Relaxed structures: TaW3S2Se6

One point defect at a time was put into TaW3S2Se6: Se vacancy (site 3 of 6); W-on-Se antisite (site 5 of 6); Se-on-W antisite (site 2 of 3). The perfect cell has 24 atoms. Its lattice was held, and the atoms relaxed.

TaW3S2Se6 (Pm), relaxed in r2SCAN+rVV10 (our DFT code):
{"group": "Pm", "cell": {"a": 5.725, "b": 3.305, "c": 12.872, "beta": 90.01}, "sites": [["S", "1a", 0.3332, 0, 0.1261], ["S", "1b", 0.8335, 0.5, 0.1261], ["Se", "1a", 0.3335, 0, 0.373], ["Se", "1a", 0.6691, 0, 0.6244], ["Se", "1a", 0.6691, 0, 0.8809], ["Se", "1b", 0.1645, 0.5, 0.6191], ["Se", "1b", 0.1647, 0.5, 0.8861], ["Se", "1b", 0.8333, 0.5, 0.3731], ["Ta", "1a", 0.324, 0, 0.7528], ["W", "1a", 0.6668, 0, 0.2428], ["W", "1b", "1/6", 0.5, 0.2429], ["W", "1b", 0.8415, 0.5, 0.7528]]}

TaW3S2Se6 (Pm), relaxed in rev-vdW-DF2 (CP2K):
{"group": "Pm", "cell": {"a": 5.744, "b": 3.315, "c": 12.885, "beta": 90.01}, "sites": [["S", "1a", 0.3331, 0, 0.1245], ["S", "1b", 0.8334, 0.5, 0.1245], ["Se", "1a", 0.3334, 0, 0.3737], ["Se", "1a", 0.6691, 0, 0.8837], ["Se", "1a", 0.6691, 0, 0.6231], ["Se", "1b", 0.1647, 0.5, 0.6186], ["Se", "1b", 0.1649, 0.5, 0.888], ["Se", "1b", 0.8332, 0.5, 0.3737], ["Ta", "1a", 0.3259, 0, 0.7535], ["W", "1a", 0.6667, 0, 0.2415], ["W", "1b", 0.1665, 0.5, 0.2417], ["W", "1b", 0.8401, 0.5, 0.7535]]}

A neutral Se vacancy (site 3 of 6) in TaW3S2Se6 (Pm), 24-atom cell, relaxed in r2SCAN+rVV10 (our DFT code):
23
Lattice="5.7248 3.3053 -0.0003 -5.7248 3.3053 0.0003 -0.0009 -3.3053 12.8716" pbc="T T T"
S -0.955 1.652 1.612
S -3.816 3.305 1.611
S 1.91 3.305 1.611
S -0.955 4.958 1.612
W 0.954 1.653 3.113
W -1.908 3.305 3.116
W 3.816 3.305 3.115
W 0.954 4.957 3.113
Se 1.906 0 4.788
Se -0.952 1.651 4.788
Se 4.772 1.655 4.788
Se 1.909 3.305 4.792
Se -1.908 3.305 7.858
Se -1.84 0 8.091
Se 0.913 1.626 8.065
Se -4.812 1.679 8.065
W -1.035 -1.834 9.716
Ta -3.805 0 9.71
Ta 2.099 0 9.72
W -1.035 1.834 9.716
Se -1.861 0 11.349
Se 0.904 -1.661 11.369
Se 0.904 1.661 11.369

A neutral Se vacancy (site 3 of 6) in TaW3S2Se6 (Pm), 24-atom cell, relaxed in rVV10 (our DFT code):
23
Lattice="5.8083 3.3531 -0.0004 -5.8083 3.3531 0.0004 -0.0011 -3.3531 12.9209" pbc="T T T"
S -0.969 1.676 1.595
S -3.871 3.353 1.596
S 1.938 3.353 1.594
S -0.969 5.03 1.595
W 0.968 1.678 3.116
W -1.935 3.353 3.119
W 3.872 3.353 3.116
W 0.968 5.029 3.116
Se 1.933 0 4.824
Se -0.966 1.674 4.825
Se 4.843 1.679 4.824
Se 1.937 3.353 4.829
Se -1.938 3.353 7.855
Se -1.871 0 8.108
Se -4.88 1.702 8.083
Se 0.928 1.651 8.082
W -1.054 -1.867 9.761
Ta -3.864 0 9.757
Ta 2.137 0 9.765
W -1.054 1.867 9.761
Se 0.918 -1.682 11.446
Se -1.887 0 11.425
Se 0.918 1.682 11.446

A neutral Se vacancy (site 3 of 6) in TaW3S2Se6 (Pm), 24-atom cell, relaxed in rev-vdW-DF2 (CP2K):
23
Lattice="5.7436 3.3154 -0.0004 -5.7436 3.3154 0.0004 -0.001 -3.3154 12.8848" pbc="T T T"
S -0.957 1.658 1.592
S -3.828 3.315 1.593
S 1.916 3.315 1.59
S -0.957 4.973 1.592
W 0.958 1.659 3.101
W -1.913 3.315 3.103
W 3.829 3.315 3.1
W 0.958 4.972 3.101
Se 1.912 0 4.801
Se -0.955 1.655 4.802
Se 4.789 1.661 4.801
Se 1.916 3.315 4.806
Se -1.917 3.315 7.849
Se -1.851 0 8.094
Se 0.919 1.632 8.068
Se -4.825 1.683 8.069
W -1.039 -1.841 9.738
Ta -3.822 0 9.733
Ta 2.105 0 9.744
W -1.039 1.841 9.738
Se 0.909 -1.665 11.414
Se -1.87 0 11.392
Se 0.909 1.665 11.414

A neutral W-on-Se antisite (site 5 of 6) in TaW3S2Se6 (Pm), 24-atom cell, relaxed in r2SCAN+rVV10 (our DFT code):
24
Lattice="5.7248 3.3053 -0.0003 -5.7248 3.3053 0.0003 -0.0009 -3.3053 12.8716" pbc="T T T"
S -3.894 3.305 1.708
S -1.05 1.66 1.779
S 1.849 3.305 1.751
S -1.05 4.951 1.779
W 3.744 3.305 3.235
W 0.917 1.598 3.275
W -2.094 3.305 3.323
W 0.917 5.013 3.275
Se 1.873 3.305 4.935
Se -1.047 1.622 4.955
Se 4.677 1.683 4.955
W 1.715 0 5.136
Se 1.034 1.627 7.815
Se -4.691 1.679 7.815
Se -1.81 0 7.862
Se -1.808 3.305 7.861
W -0.865 -1.64 9.523
Ta -3.731 0 9.525
W -0.865 1.64 9.523
Ta 1.995 0 9.557
Se 1.021 -1.657 11.226
Se -1.805 0 11.212
Se 3.936 0 11.209
Se 1.021 1.657 11.226

A neutral W-on-Se antisite (site 5 of 6) in TaW3S2Se6 (Pm), 24-atom cell, relaxed in rVV10 (our DFT code):
24
Lattice="5.8083 3.3531 -0.0004 -5.8083 3.3531 0.0004 -0.0011 -3.3531 12.9209" pbc="T T T"
S -3.939 3.353 1.631
S -1.047 1.676 1.71
S 1.885 3.353 1.697
S -1.047 5.03 1.71
W 0.944 1.608 3.233
W 3.81 3.353 3.19
W 0.944 5.098 3.233
W -2.105 3.353 3.262
Se -1.049 1.647 4.944
Se 4.759 1.706 4.943
Se 1.908 3.353 4.931
W 1.807 0 5.104
Se -1.854 0 7.919
Se -4.776 1.697 7.875
Se 1.032 1.656 7.875
Se -1.855 3.353 7.92
W -0.892 -1.664 9.616
Ta -3.806 0 9.62
Ta 2.001 0 9.647
W -0.892 1.664 9.616
Se -1.85 0 11.337
Se 3.972 0 11.331
Se 1.019 -1.68 11.353
Se 1.019 1.68 11.353

A neutral W-on-Se antisite (site 5 of 6) in TaW3S2Se6 (Pm), 24-atom cell, relaxed in rev-vdW-DF2 (CP2K):
24
Lattice="5.7436 3.3154 -0.0004 -5.7436 3.3154 0.0004 -0.001 -3.3154 12.8848" pbc="T T T"
S -1.045 1.661 1.731
S -3.904 3.315 1.652
S 1.856 3.315 1.715
S -1.045 4.97 1.731
W 0.924 1.593 3.238
W 3.76 3.315 3.2
W 0.924 5.038 3.238
W -2.091 3.315 3.271
Se -1.045 1.628 4.947
Se 4.698 1.687 4.947
Se 1.88 3.315 4.932
W 1.764 0 5.096
Se 1.03 1.636 7.84
Se -4.713 1.679 7.841
Se -1.825 0 7.881
Se -1.824 3.315 7.885
W -0.873 -1.644 9.571
Ta -3.753 0 9.573
Ta 1.99 0 9.601
W -0.873 1.644 9.571
Se 1.018 -1.662 11.297
Se -1.82 0 11.284
Se 3.938 0 11.277
Se 1.018 1.662 11.297

A neutral Se-on-W antisite (site 2 of 3) in TaW3S2Se6 (Pm), 24-atom cell, relaxed in r2SCAN+rVV10 (our DFT code):
24
Lattice="5.7248 3.3053 -0.0003 -5.7248 3.3053 0.0003 -0.0009 -3.3053 12.8716" pbc="T T T"
S -0.977 1.673 1.621
S -3.837 3.322 1.621
S 1.887 3.324 1.622
S -0.975 4.977 1.621
W 0.932 1.671 3.124
W -1.929 3.325 3.125
W 3.796 3.325 3.126
W 0.932 4.976 3.125
Se 1.886 0.019 4.797
Se -0.974 1.672 4.8
Se 4.749 1.673 4.799
Se 1.887 3.322 4.8
Se -4.728 1.708 7.893
Se -2.015 3.277 7.884
Se -1.924 0.087 7.99
Se 0.905 1.677 8.032
Ta 1.926 -0.036 9.68
Ta -3.782 0.087 9.679
Se 5.094 1.066 9.714
W -1.066 1.711 9.682
Se 0.909 1.675 11.33
Se -1.911 0.082 11.359
Se 1.019 -1.605 11.487
Se 3.704 -0.04 11.496

A neutral Se-on-W antisite (site 2 of 3) in TaW3S2Se6 (Pm), 24-atom cell, relaxed in rVV10 (our DFT code):
24
Lattice="5.8083 3.3531 -0.0004 -5.8083 3.3531 0.0004 -0.0011 -3.3531 12.9209" pbc="T T T"
S -0.991 1.695 1.607
S -3.892 3.367 1.607
S 1.915 3.371 1.609
S -0.989 5.046 1.608
W 0.946 1.693 3.127
W -1.956 3.37 3.13
W 3.852 3.371 3.131
W 0.945 5.046 3.131
Se 1.914 0.018 4.834
Se -0.987 1.693 4.838
Se 4.818 1.695 4.838
Se 1.915 3.367 4.838
Se -4.789 1.738 7.893
Se -2.054 3.317 7.876
Se -1.948 0.086 8.004
Se 0.921 1.708 8.043
Ta 1.955 -0.031 9.721
Ta -3.838 0.094 9.721
Se 5.164 1.082 9.749
W -1.079 1.739 9.721
Se -1.943 0.085 11.43
Se 0.924 1.706 11.4
Se 1.033 -1.619 11.563
Se 3.75 -0.049 11.579

A neutral Se-on-W antisite (site 2 of 3) in TaW3S2Se6 (Pm), 24-atom cell, relaxed in rev-vdW-DF2 (CP2K):
24
Lattice="5.7436 3.3154 -0.0004 -5.7436 3.3154 0.0004 -0.001 -3.3154 12.8848" pbc="T T T"
S -0.98 1.673 1.601
S -3.849 3.327 1.602
S 1.892 3.331 1.605
S -0.979 4.986 1.602
W 0.934 1.671 3.11
W -1.935 3.329 3.113
W 3.808 3.33 3.113
W 0.933 4.987 3.113
Se 1.891 0.015 4.81
Se -0.977 1.671 4.813
Se 4.763 1.673 4.813
Se 1.892 3.328 4.814
Se -4.751 1.73 7.892
Se -2.025 3.277 7.868
Se -1.938 0.096 7.98
Se 0.911 1.697 8.022
Ta 1.935 -0.019 9.69
Ta -3.801 0.094 9.691
W -1.057 1.724 9.698
Se 5.097 1.087 9.764
Se -1.91 0.075 11.381
Se 0.919 1.69 11.367
Se 1.047 -1.604 11.54
Se 3.704 -0.067 11.561
